Relaxed structures: MoAl5

Films of MoAl5 with (10-10) faces were cut to different thicknesses. Each has the bulk's composition, and bare surfaces. The in-plane lattice was held at the bulk's, and all atoms relaxed.

MoAl5 (P6322), relaxed in PBE (VASP):
{"group": "P6_322", "cell": {"a": 4.912, "c": 8.885}, "sites": [["Al", "2b", 0, 0, 0.25], ["Al", "2d", "1/3", "2/3", 0.75], ["Al", "6g", 0, 0.3384, 0.5], ["Mo", "2c", "1/3", "2/3", 0.25]]}

The (10-10) surface of MoAl5 (P6322), 4.3 Å film, relaxed in PBE (VASP):
12
Lattice="4.912 0 0 0 8.8854 0 0 0 15.8789" pbc="T T F"
Al 3.422 4.445 6.479
Al 0 6.664 6.452
Al 1.49 8.883 6.479
Mo 0 2.221 6.812
Al 2.456 2.221 7.821
Al 3.994 0 7.939
Al 0.918 4.443 7.939
Al 2.456 6.664 8.058
Mo 0 6.664 9.067
Al 1.49 0.002 9.4
Al 0 2.221 9.426
Al 3.422 4.441 9.4

The (10-10) surface of MoAl5 (P6322), 8.5 Å film, relaxed in PBE (VASP):
24
Lattice="4.912 0 0 0 8.8854 0 0 0 20.1329" pbc="T T F"
Al 1.532 0.025 6.497
Al 3.38 4.418 6.497
Al 0 6.664 6.501
Mo 0 2.221 6.786
Al 2.456 2.221 7.893
Al 0.856 4.451 7.876
Al 2.456 6.664 7.948
Al 4.056 8.877 7.876
Mo 0 6.664 9.321
Al 1.556 0.021 9.385
Al 0 2.221 9.394
Al 3.356 4.422 9.385
Al 0.9 4.464 10.748
Al 2.456 6.664 10.739
Al 4.012 8.864 10.748
Mo 2.456 2.221 10.812
Al 0 2.221 12.185
Al 0 6.664 12.24
Al 1.6 0.008 12.257
Al 3.312 4.434 12.257
Mo 2.456 6.664 13.347
Al 2.456 2.221 13.632
Al 0.924 4.467 13.636
Al 3.988 8.861 13.636

The (10-10) surface of MoAl5 (P6322), 12.8 Å film, relaxed in PBE (VASP):
36
Lattice="4.912 0 0 0 8.8854 0 0 0 24.3869" pbc="T T F"
Al 1.521 0.017 6.5
Al 3.391 4.426 6.5
Al 0 6.664 6.504
Mo 0 2.221 6.797
Al 2.456 2.221 7.892
Al 0.858 4.452 7.889
Al 2.456 6.664 7.948
Al 4.054 8.876 7.889
Mo 0 6.664 9.35
Al 1.577 0.017 9.377
Al 0 2.221 9.394
Al 3.335 4.426 9.377
Mo 2.456 2.221 10.806
Al 0.851 4.451 10.756
Al 2.456 6.664 10.765
Al 4.061 8.877 10.756
Al 1.65 0 12.193
Al 0 2.221 12.198
Al 3.262 4.443 12.193
Al 0 6.664 12.189
Al 4.061 0.009 13.631
Al 2.456 2.221 13.621
Al 0.851 4.434 13.631
Mo 2.456 6.664 13.581
Mo 0 2.221 15.037
Al 3.335 4.46 15.01
Al 0 6.664 14.993
Al 1.577 8.868 15.01
Al 2.456 2.221 16.439
Al 4.054 0.009 16.498
Al 0.858 4.433 16.498
Al 2.456 6.664 16.495
Mo 0 6.664 17.59
Al 0 2.221 17.883
Al 3.391 4.46 17.887
Al 1.521 8.868 17.887
